Relaxed structures: Sc6As2P3S

In Sc6As2P3S, one Sc atom in 18 (next to 1 As, 3 P and 2 S) was replaced by Ti, Y or Zr. All runs used one cell of 36 atoms, in which the atoms and the lattice relaxed.

Sc6As2P3S (P-1), relaxed in r2SCAN:
{"group": "P-1", "cell": {"a": 3.784, "b": 7.581, "c": 8.464, "alpha": 103.0, "beta": 102.92, "gamma": 90.02}, "sites": [["As", "2i", 0.3343, 0.1686, 0.6686], ["P", "1a", 0, 0, 0], ["P", "2i", 0.334, 0.6657, 0.668], ["S", "1c", 0, 0.5, 0], ["Sc", "2i", 0.1648, 0.0875, 0.3296], ["Sc", "2i", 0.1678, 0.5785, 0.3355], ["Sc", "2i", 0.498, 0.755, 0.9961]]}

Sc6As2P3S (P-1), relaxed in PBEsol:
{"group": "P-1", "cell": {"a": 3.738, "b": 7.488, "c": 8.36, "alpha": 77.0, "beta": 77.09, "gamma": 89.99}, "sites": [["As", "2i", 0.3341, 0.1681, 0.3319], ["P", "1a", 0, 0, 0], ["P", "2i", 0.3336, 0.6658, 0.3328], ["S", "1c", 0, 0.5, 0], ["Sc", "2i", 0.1645, 0.0879, 0.671], ["Sc", "2i", 0.167, 0.5776, 0.666], ["Sc", "2i", 0.4978, 0.7533, 0.0044]]}

Ti substituting for Sc (next to 1 As, 3 P and 2 S) in Sc6As2P3S (P-1), 1 in 18, relaxed in r2SCAN:
36
Lattice="-1.7431 3.7738 7.3562 -6.4743 1.8881 -7.352 -8.2186 -5.6637 0.0061" pbc="T T T"
As -9.49 0 -6.114
P -12.536 -1.89 -4.885
Sc -9.937 -1.89 -4.243
S -7.338 1.887 -3.672
Sc -12.96 -0.004 -3.097
Sc -4.697 1.889 -3.093
P -10.369 -0.002 -2.454
P -10.298 -3.776 -2.428
Sc -7.822 -0.016 -1.812
Sc -7.822 3.796 -1.816
Ti -7.864 -3.786 -1.691
As -13.418 -1.887 -1.232
As -5.201 -0.003 -1.24
Sc -10.769 -1.895 -0.637
Sc -2.555 0.005 -0.643
Sc -10.795 1.887 -0.646
P -8.212 -5.623 -0.021
P -8.21 -1.928 -0.031
P -8.228 1.885 -0.004
Sc -5.662 -1.896 0.646
Sc -5.669 1.888 0.642
Sc -13.875 0.004 0.653
As -11.233 -0.002 1.245
As -3.02 1.888 1.243
Sc -8.609 -3.767 1.811
Sc -8.614 -0.029 1.799
Sc -8.605 3.798 1.785
P -6.075 -0.004 2.46
P -6.066 3.778 2.46
Sc -11.69 -1.888 3.117
Sc -3.492 -0.001 3.102
S -9.097 -1.859 3.714
S -9.093 1.86 3.697
Sc -6.494 1.887 4.247
P -3.897 1.887 4.898
As -7.012 -0.002 6.107

Ti substituting for Sc (next to 1 As, 3 P and 2 S) in Sc6As2P3S (P-1), 1 in 18, relaxed in PBEsol:
36
Lattice="-1.721 3.7288 7.2624 -6.3963 1.8647 -7.2588 -8.118 -5.5945 0.0043" pbc="T T T"
As -9.377 0 -6.04
P -12.378 -1.866 -4.826
Sc -9.809 -1.868 -4.184
S -7.247 1.865 -3.626
Sc -12.81 -0.002 -3.064
Sc -4.647 1.866 -3.059
P -10.18 -3.73 -2.399
P -10.248 -0.003 -2.424
Sc -7.728 -0.013 -1.802
Sc -7.728 3.746 -1.802
Ti -7.765 -3.738 -1.707
As -13.252 -1.863 -1.214
As -5.135 -0.004 -1.221
Sc -10.632 -1.871 -0.634
Sc -2.518 0.005 -0.637
Sc -10.662 1.864 -0.644
P -8.111 -5.549 -0.023
P -8.109 -1.907 -0.035
P -8.129 1.862 -0.006
Sc -5.599 -1.871 0.64
Sc -13.712 0.004 0.646
Sc -5.606 1.864 0.636
As -11.098 -0.002 1.224
As -2.985 1.866 1.224
Sc -8.505 -3.717 1.807
Sc -8.506 -0.028 1.784
Sc -8.498 3.749 1.775
P -5.993 -0.003 2.427
P -5.985 3.732 2.427
Sc -11.538 -1.864 3.082
Sc -3.438 0 3.069
S -8.986 -1.828 3.672
S -8.983 1.827 3.655
Sc -6.42 1.863 4.187
P -3.855 1.866 4.837
As -6.923 -0.001 6.031

Y substituting for Sc (next to 1 As, 3 P and 2 S) in Sc6As2P3S (P-1), 1 in 18, relaxed in r2SCAN:
36
Lattice="-1.7547 3.798 7.4019 -6.5335 1.8979 -7.4003 -8.2884 -5.6962 0.0006" pbc="T T T"
As -9.579 0 -6.15
P -12.664 -1.9 -4.93
Sc -10.077 -1.894 -4.288
S -7.401 -1.848 -3.736
S -7.423 1.898 -3.699
Sc -13.039 -0.004 -3.118
Sc -4.8 1.898 -3.125
P -10.532 -3.798 -2.493
P -10.447 -0.001 -2.471
Y -7.879 -3.799 -1.848
Sc -7.891 0.013 -1.803
Sc -7.889 3.784 -1.808
As -13.537 -1.898 -1.246
As -5.25 -0.001 -1.246
Sc -10.878 -1.893 -0.643
Sc -2.59 -0.006 -0.645
Sc -10.836 1.899 -0.636
P -8.3 -1.852 0.042
P -8.275 1.901 0.006
P -8.298 5.648 0.038
Sc -5.706 -1.893 0.654
Sc -13.994 -0.006 0.654
Sc -5.703 1.898 0.651
As -3.045 1.896 1.245
As -11.33 0.002 1.255
Sc -8.688 -3.807 1.807
Sc -8.683 0.019 1.819
Sc -8.689 3.79 1.824
P -6.121 0.003 2.479
P -6.126 3.795 2.475
Sc -11.827 -1.904 3.112
Sc -3.523 0 3.12
S -9.153 -1.95 3.656
Sc -6.501 1.902 4.286
P -3.911 1.9 4.928
As -6.919 0 6.173

Y substituting for Sc (next to 1 As, 3 P and 2 S) in Sc6As2P3S (P-1), 1 in 18, relaxed in PBEsol:
36
Lattice="-1.7326 3.7511 7.3109 -6.4518 1.8749 -7.3097 -8.1848 -5.6265 0.0007" pbc="T T T"
As -9.461 0 -6.078
P -12.499 -1.877 -4.871
Sc -9.939 -1.871 -4.227
S -7.309 -1.822 -3.69
S -7.332 1.874 -3.656
Sc -12.89 -0.004 -3.087
Sc -4.753 1.874 -3.095
P -10.408 -3.751 -2.461
P -10.324 0 -2.44
Y -7.781 -3.752 -1.831
Sc -7.794 0.012 -1.793
Sc -7.791 3.738 -1.801
As -13.364 -1.876 -1.228
As -5.181 0 -1.227
Sc -10.735 -1.87 -0.638
Sc -2.55 -0.006 -0.641
Sc -10.689 1.876 -0.63
P -8.196 -1.828 0.044
P -8.169 1.878 0.007
P -8.194 5.576 0.035
Sc -5.642 -1.87 0.648
Sc -13.825 -0.006 0.648
Sc -5.637 1.876 0.646
As -11.191 0.002 1.236
As -3.009 1.873 1.227
Sc -8.577 -3.764 1.792
Sc -8.575 0.022 1.814
Sc -8.579 3.744 1.812
P -6.038 0.003 2.448
P -6.043 3.749 2.443
Sc -11.667 -1.88 3.081
Sc -3.47 -0.001 3.088
S -9.039 -1.928 3.608
Sc -6.434 1.879 4.227
P -3.87 1.875 4.868
As -6.827 0 6.101

Zr substituting for Sc (next to 1 As, 3 P and 2 S) in Sc6As2P3S (P-1), 1 in 18, relaxed in r2SCAN:
36
Lattice="-1.7467 3.7851 7.3695 -6.5012 1.8918 -7.3676 -8.2481 -5.6772 0.0013" pbc="T T T"
As -9.527 0 -6.127
P -12.592 -1.894 -4.904
Sc -9.998 -1.89 -4.263
S -7.376 1.891 -3.683
Sc -12.993 -0.005 -3.108
Sc -4.745 1.893 -3.107
P -10.406 -3.785 -2.458
P -10.403 -0.001 -2.462
Zr -7.868 -3.787 -1.767
Sc -7.853 -0.003 -1.809
Sc -7.851 3.791 -1.816
As -13.47 -1.891 -1.241
As -5.222 -0.002 -1.243
Sc -10.819 -1.891 -0.641
Sc -2.573 -0.001 -0.643
Sc -10.806 1.892 -0.644
P -8.249 -1.893 0
P -0.001 0.001 0.002
P -8.245 1.892 -0.002
Sc -5.679 -1.893 0.65
Sc -5.683 1.892 0.644
Sc -13.924 -0.001 0.653
As -11.273 0.001 1.246
As -3.03 1.891 1.242
Sc -8.642 -3.78 1.81
Sc -8.644 -0.009 1.808
Sc -8.64 3.79 1.8
P -6.095 0 2.465
P -6.092 3.786 2.463
Sc -11.749 -1.895 3.108
Sc -3.506 0 3.106
S -9.122 -1.893 3.688
S -9.121 1.894 3.683
Sc -6.495 1.896 4.257
P -3.902 1.893 4.906
As -6.958 0 6.131

Zr substituting for Sc (next to 1 As, 3 P and 2 S) in Sc6As2P3S (P-1), 1 in 18, relaxed in PBEsol:
36
Lattice="-1.7252 3.7401 7.2778 -6.4211 1.8689 -7.2756 -8.1462 -5.6087 0.0009" pbc="T T T"
P -6.423 1.867 -7.271
As -9.413 0 -6.054
P -12.43 -1.871 -4.844
Sc -9.865 -1.868 -4.202
S -7.283 -1.867 -3.641
S -7.286 1.869 -3.638
Sc -12.845 -0.003 -3.075
Sc -4.698 1.87 -3.075
P -10.289 -3.739 -2.429
P -10.282 -0.001 -2.431
Zr -7.769 -3.74 -1.764
Sc -7.757 -0.003 -1.799
Sc -7.756 3.744 -1.803
As -13.301 -1.868 -1.222
As -5.155 -0.002 -1.225
Sc -10.678 -1.869 -0.637
Sc -2.533 0 -0.638
Sc -10.665 1.869 -0.639
P -8.148 -1.866 0.003
P -8.142 1.869 -0.002
Sc -5.616 -1.87 0.643
Sc -13.76 0 0.646
Sc -5.618 1.87 0.64
As -11.137 0.001 1.226
As -2.995 1.869 1.224
Sc -8.534 -3.734 1.799
Sc -8.537 -0.007 1.799
Sc -8.533 3.742 1.792
P -6.013 0 2.433
P -6.01 3.741 2.432
Sc -11.593 -1.871 3.076
Sc -3.453 0 3.073
S -9.009 -1.871 3.641
Sc -6.425 1.872 4.198
P -3.861 1.871 4.846
As -6.864 0.001 6.059
